Relaxed structures: TlFeO3

In TlFeO3, the spins of the Fe atoms were started parallel, alternating in sign from one plane of Fe to the next, or absent. Indices refer to the conventional cell of the ordered crystal (R-3c). The atoms, the lattice and the sizes of the moments relaxed in each state.

TlFeO3 (R-3c), spins ferromagnetic, unstable to distortion according to a learned potential, relaxed in PBE (GPAW):
{"group": "R-3c", "cell": {"a": 5.449, "c": 13.289}, "sites": [["Fe", "6b", 0, 0, 0], ["O", "18e", 0, 0.41, 0.25], ["Tl", "6a", 0, 0, 0.25]]}

TlFeO3 (R-3c), spins alternating (0001) planes, relaxed in PBE (GPAW):
{"group": "R-3c", "cell": {"a": 5.487, "c": 13.752}, "sites": [["Fe", "6b", 0, 0, 0], ["O", "18e", 0, 0.3942, 0.25], ["Tl", "6a", 0, 0, 0.25]]}

TlFeO3 (R-3c), no spin, relaxed in PBE (GPAW):
{"group": "R-3c", "cell": {"a": 5.385, "c": 12.92}, "sites": [["Fe", "6b", 0, 0, 0], ["O", "18e", 0, 0.4096, 0.25], ["Tl", "6a", 0, 0, 0.25]]}
